Relaxed structures: C8H19AlCl2N2

In C8H19AlCl2N2, every C atom was replaced by Si or Ge. Each began in the structure of C8H19AlCl2N2, and the atoms and the lattice relaxed within its symmetry.

C8H19AlCl2N2 (P21), relaxed in rVV10 (our DFT code):
{"group": "P2_1", "cell": {"a": 7.074, "b": 9.024, "c": 9.841, "beta": 107.82}, "sites": [["Al", "2a", 0.4143, 0.9146, 0.3362], ["C", "2a", 0.0656, 0.097, 0.1246], ["C", "2a", 0.2016, 0.3631, 0.4374], ["C", "2a", 0.2138, 0.2985, 0.6805], ["C", "2a", 0.2378, 0.5614, 0.617], ["C", "2a", 0.2652, 0.1231, 0.0965], ["C", "2a", 0.2675, 0.0353, 0.9616], ["C", "2a", 0.2853, 0.29, 0.0708], ["C", "2a", 0.3715, 0.6152, 0.7622], ["Cl", "2a", 0.2915, 0.7055, 0.2393], ["Cl", "2a", 0.3106, 0.9447, 0.5208], ["H", "2a", 0.0386, 0.3662, 0.4083], ["H", "2a", 0.0492, 0.9799, 0.1507], ["H", "2a", 0.0512, 0.3064, 0.6505], ["H", "2a", 0.0541, 0.1656, 0.2138], ["H", "2a", 0.0592, 0.6241, 0.9701], ["H", "2a", 0.0791, 0.5673, 0.6075], ["H", "2a", 0.1462, 0.0717, 0.8678], ["H", "2a", 0.1539, 0.329, 0.9865], ["H", "2a", 0.2483, 0.9163, 0.9773], ["H", "2a", 0.2512, 0.2515, 0.4201], ["H", "2a", 0.2524, 0.4425, 0.3719], ["H", "2a", 0.2578, 0.1856, 0.6634], ["H", "2a", 0.2655, 0.6289, 0.5321], ["H", "2a", 0.2785, 0.3271, 0.7933], ["H", "2a", 0.2974, 0.3543, 0.1679], ["H", "2a", 0.3189, 0.5711, 0.8494], ["H", "2a", 0.3539, 0.7367, 0.7634], ["H", "2a", 0.4083, 0.0513, 0.9378], ["H", "2a", 0.4169, 0.3144, 0.0376], ["N", "2a", 0.29, 0.4032, 0.5911], ["N", "2a", 0.4237, 0.0716, 0.2242]]}

C8H19AlCl2N2 (P21), relaxed in LDA (CP2K):
{"group": "P2_1", "cell": {"a": 6.873, "b": 8.789, "c": 9.645, "beta": 107.81}, "sites": [["Al", "2a", 0.4119, 0.9149, 0.3365], ["C", "2a", 0.0626, 0.1009, 0.1271], ["C", "2a", 0.2014, 0.3579, 0.4378], ["C", "2a", 0.2188, 0.2948, 0.6837], ["C", "2a", 0.2339, 0.5593, 0.6159], ["C", "2a", 0.2639, 0.0379, 0.9613], ["C", "2a", 0.2642, 0.1267, 0.0974], ["C", "2a", 0.2877, 0.2955, 0.0726], ["C", "2a", 0.367, 0.6148, 0.7622], ["Cl", "2a", 0.283, 0.7034, 0.2392], ["Cl", "2a", 0.309, 0.9424, 0.5241], ["H", "2a", 0.0333, 0.356, 0.4091], ["H", "2a", 0.0465, 0.9807, 0.1556], ["H", "2a", 0.0511, 0.1725, 0.2177], ["H", "2a", 0.0511, 0.3011, 0.6564], ["H", "2a", 0.0673, 0.6273, 0.9696], ["H", "2a", 0.0694, 0.5639, 0.6046], ["H", "2a", 0.1384, 0.0755, 0.8659], ["H", "2a", 0.152, 0.3386, 0.9884], ["H", "2a", 0.2435, 0.9155, 0.9775], ["H", "2a", 0.2478, 0.4414, 0.3691], ["H", "2a", 0.2581, 0.2449, 0.4194], ["H", "2a", 0.2626, 0.6296, 0.5295], ["H", "2a", 0.2645, 0.1784, 0.6661], ["H", "2a", 0.2887, 0.3241, 0.7991], ["H", "2a", 0.3051, 0.3609, 0.173], ["H", "2a", 0.3138, 0.5682, 0.8513], ["H", "2a", 0.347, 0.7397, 0.7641], ["H", "2a", 0.4083, 0.0534, 0.9357], ["H", "2a", 0.4223, 0.3193, 0.0369], ["N", "2a", 0.2898, 0.4005, 0.5913], ["N", "2a", 0.425, 0.0734, 0.2245]]}

Si8H19AlCl2N2 (P21), relaxed in rVV10 (our DFT code):
{"group": "P2_1", "cell": {"a": 8.583, "b": 10.55, "c": 10.784, "beta": 109.42}, "sites": [["Al", "2a", 0.4689, 0.911, 0.3225], ["Cl", "2a", 0.3036, 0.9023, 0.4361], ["Cl", "2a", 0.4339, 0.7433, 0.2017], ["H", "2a", 0.0047, 0.4676, 0.791], ["H", "2a", 0.0197, 0.5122, 0.554], ["H", "2a", 0.02, 0.2756, 0.47], ["H", "2a", 0.0224, 0.1928, 0.2422], ["H", "2a", 0.0738, 0.3311, 0.9687], ["H", "2a", 0.1079, 0.6105, 0.978], ["H", "2a", 0.1189, 0.0593, 0.7908], ["H", "2a", 0.1272, 0.41, 0.2933], ["H", "2a", 0.164, 0.2891, 0.7062], ["H", "2a", 0.1759, 0.6274, 0.4398], ["H", "2a", 0.1869, 0.8566, 0.9006], ["H", "2a", 0.2716, 0.1518, 0.5654], ["H", "2a", 0.3086, 0.4079, 0.1454], ["H", "2a", 0.3098, 0.6289, 0.8714], ["H", "2a", 0.3425, 0.3491, 0.9405], ["H", "2a", 0.3733, 0.2748, 0.3622], ["H", "2a", 0.3876, 0.7833, 0.7382], ["H", "2a", 0.3998, 0.511, 0.3578], ["H", "2a", 0.4042, 0.9915, 0.8751], ["N", "2a", 0.3008, 0.4063, 0.5471], ["N", "2a", 0.4547, 0.0581, 0.229], ["Si", "2a", 0.0269, 0.088, 0.1498], ["Si", "2a", 0.1845, 0.2702, 0.5763], ["Si", "2a", 0.1883, 0.5543, 0.5612], ["Si", "2a", 0.2438, 0.9903, 0.9012], ["Si", "2a", 0.2555, 0.3144, 0.0346], ["Si", "2a", 0.2739, 0.0991, 0.0998], ["Si", "2a", 0.3039, 0.4007, 0.3764], ["Si", "2a", 0.3675, 0.6446, 0.7561]]}

Si8H19AlCl2N2 (P21), relaxed in r2SCAN+D3(BJ) (our DFT code):
{"group": "P2_1", "cell": {"a": 8.562, "b": 10.609, "c": 10.832, "beta": 109.42}, "sites": [["Al", "2a", 0.4683, 0.913, 0.3241], ["Cl", "2a", 0.3053, 0.9062, 0.4369], ["Cl", "2a", 0.4328, 0.7481, 0.2048], ["H", "2a", 0.0076, 0.4667, 0.7939], ["H", "2a", 0.0223, 0.1886, 0.244], ["H", "2a", 0.0225, 0.2796, 0.474], ["H", "2a", 0.0226, 0.512, 0.5524], ["H", "2a", 0.0758, 0.3275, 0.9724], ["H", "2a", 0.1043, 0.6116, 0.9763], ["H", "2a", 0.1174, 0.0613, 0.799], ["H", "2a", 0.1273, 0.4075, 0.2984], ["H", "2a", 0.1682, 0.2948, 0.7075], ["H", "2a", 0.1806, 0.6257, 0.4413], ["H", "2a", 0.1895, 0.8597, 0.9052], ["H", "2a", 0.2727, 0.1568, 0.5684], ["H", "2a", 0.3077, 0.4035, 0.1491], ["H", "2a", 0.3104, 0.6252, 0.8684], ["H", "2a", 0.3459, 0.3446, 0.9482], ["H", "2a", 0.3726, 0.2743, 0.3664], ["H", "2a", 0.387, 0.7798, 0.7381], ["H", "2a", 0.398, 0.5076, 0.3579], ["H", "2a", 0.4025, 0.9961, 0.8789], ["N", "2a", 0.3028, 0.4075, 0.5479], ["N", "2a", 0.4549, 0.0577, 0.2313], ["Si", "2a", 0.0276, 0.0867, 0.1509], ["Si", "2a", 0.1872, 0.2747, 0.5785], ["Si", "2a", 0.1914, 0.553, 0.5609], ["Si", "2a", 0.244, 0.9928, 0.9067], ["Si", "2a", 0.2565, 0.3108, 0.0397], ["Si", "2a", 0.2754, 0.0982, 0.1044], ["Si", "2a", 0.3037, 0.3992, 0.3796], ["Si", "2a", 0.3683, 0.6421, 0.7546]]}

Ge8H19AlCl2N2 (P21), relaxed in rVV10 (our DFT code):
{"group": "P2_1", "cell": {"a": 8.85, "b": 10.608, "c": 11.082, "beta": 109.87}, "sites": [["Al", "2a", 0.4687, 0.9116, 0.3205], ["Cl", "2a", 0.2989, 0.8905, 0.4229], ["Cl", "2a", 0.437, 0.7484, 0.1947], ["Ge", "2a", 0.0195, 0.0911, 0.1543], ["Ge", "2a", 0.1849, 0.5543, 0.5615], ["Ge", "2a", 0.1956, 0.2546, 0.5745], ["Ge", "2a", 0.2434, 0.9848, 0.9003], ["Ge", "2a", 0.2519, 0.3273, 0.0344], ["Ge", "2a", 0.2638, 0.1028, 0.097], ["Ge", "2a", 0.3195, 0.4011, 0.3746], ["Ge", "2a", 0.3664, 0.6517, 0.7566], ["H", "2a", 0.0111, 0.4671, 0.7858], ["H", "2a", 0.0201, 0.4995, 0.5547], ["H", "2a", 0.0236, 0.1989, 0.25], ["H", "2a", 0.0332, 0.2645, 0.4626], ["H", "2a", 0.0706, 0.3586, 0.9954], ["H", "2a", 0.1123, 0.0475, 0.785], ["H", "2a", 0.1215, 0.6184, 0.971], ["H", "2a", 0.1408, 0.414, 0.2912], ["H", "2a", 0.167, 0.6269, 0.4364], ["H", "2a", 0.1707, 0.2712, 0.704], ["H", "2a", 0.1974, 0.8453, 0.906], ["H", "2a", 0.2892, 0.1364, 0.5621], ["H", "2a", 0.3084, 0.3546, 0.9195], ["H", "2a", 0.3209, 0.6316, 0.8782], ["H", "2a", 0.3419, 0.4207, 0.1427], ["H", "2a", 0.3859, 0.7942, 0.7359], ["H", "2a", 0.388, 0.2713, 0.3589], ["H", "2a", 0.4046, 0.993, 0.8753], ["H", "2a", 0.4179, 0.5165, 0.3632], ["N", "2a", 0.3146, 0.4031, 0.5515], ["N", "2a", 0.4496, 0.0618, 0.2363]]}

Ge8H19AlCl2N2 (P21), relaxed in r2SCAN+D3(BJ) (our DFT code):
{"group": "P2_1", "cell": {"a": 8.812, "b": 10.601, "c": 11.251, "beta": 109.94}, "sites": [["Al", "2a", 0.4702, 0.9141, 0.3238], ["Cl", "2a", 0.3042, 0.8945, 0.4261], ["Cl", "2a", 0.4386, 0.7529, 0.2009], ["Ge", "2a", 0.0222, 0.0847, 0.1581], ["Ge", "2a", 0.1884, 0.5559, 0.563], ["Ge", "2a", 0.1937, 0.2619, 0.5763], ["Ge", "2a", 0.248, 0.987, 0.9149], ["Ge", "2a", 0.2495, 0.3217, 0.0433], ["Ge", "2a", 0.2655, 0.1013, 0.106], ["Ge", "2a", 0.3135, 0.4007, 0.3802], ["Ge", "2a", 0.3681, 0.6506, 0.7532], ["H", "2a", 0.0097, 0.4596, 0.7892], ["H", "2a", 0.0233, 0.1875, 0.2539], ["H", "2a", 0.0237, 0.5046, 0.5561], ["H", "2a", 0.0328, 0.2718, 0.4671], ["H", "2a", 0.0688, 0.3502, 0.9982], ["H", "2a", 0.1156, 0.6142, 0.9644], ["H", "2a", 0.1249, 0.0543, 0.8026], ["H", "2a", 0.1354, 0.4117, 0.3003], ["H", "2a", 0.1693, 0.28, 0.7022], ["H", "2a", 0.172, 0.6284, 0.4421], ["H", "2a", 0.1948, 0.8503, 0.9144], ["H", "2a", 0.2849, 0.1439, 0.5655], ["H", "2a", 0.3131, 0.3482, 0.9357], ["H", "2a", 0.3222, 0.6288, 0.8709], ["H", "2a", 0.3314, 0.4151, 0.1493], ["H", "2a", 0.3818, 0.2725, 0.3658], ["H", "2a", 0.3866, 0.7919, 0.7353], ["H", "2a", 0.4093, 0.5143, 0.3651], ["H", "2a", 0.411, 0.9912, 0.8958], ["N", "2a", 0.3126, 0.4061, 0.5523], ["N", "2a", 0.4501, 0.0629, 0.2408]]}

Ge8H19AlCl2N2 (P21), relaxed in LDA (CP2K):
{"group": "P2_1", "cell": {"a": 8.484, "b": 10.268, "c": 10.752, "beta": 109.84}, "sites": [["Al", "2a", 0.4697, 0.9137, 0.3293], ["Cl", "2a", 0.2952, 0.8896, 0.4338], ["Cl", "2a", 0.4402, 0.7476, 0.201], ["Ge", "2a", 0.0124, 0.0925, 0.1563], ["Ge", "2a", 0.1785, 0.5564, 0.5533], ["Ge", "2a", 0.1888, 0.2558, 0.5685], ["Ge", "2a", 0.2475, 0.3257, 0.0325], ["Ge", "2a", 0.2483, 0.9808, 0.9103], ["Ge", "2a", 0.2617, 0.1033, 0.1024], ["Ge", "2a", 0.312, 0.3993, 0.365], ["Ge", "2a", 0.3623, 0.6548, 0.7487], ["H", "2a", 0.0106, 0.5018, 0.5496], ["H", "2a", 0.0165, 0.2041, 0.25], ["H", "2a", 0.0166, 0.4676, 0.781], ["H", "2a", 0.0206, 0.266, 0.457], ["H", "2a", 0.0626, 0.358, 0.9925], ["H", "2a", 0.1175, 0.0437, 0.792], ["H", "2a", 0.1287, 0.4139, 0.2818], ["H", "2a", 0.1302, 0.6183, 0.9717], ["H", "2a", 0.1619, 0.6313, 0.4279], ["H", "2a", 0.1663, 0.2726, 0.7011], ["H", "2a", 0.2004, 0.84, 0.9184], ["H", "2a", 0.2819, 0.1347, 0.5542], ["H", "2a", 0.3063, 0.346, 0.9156], ["H", "2a", 0.3153, 0.6298, 0.8708], ["H", "2a", 0.3414, 0.4225, 0.1391], ["H", "2a", 0.3789, 0.7998, 0.7291], ["H", "2a", 0.3816, 0.2669, 0.3495], ["H", "2a", 0.4125, 0.5164, 0.3515], ["H", "2a", 0.4159, 0.9882, 0.8892], ["N", "2a", 0.3079, 0.4042, 0.5426], ["N", "2a", 0.4487, 0.0677, 0.2458]]}
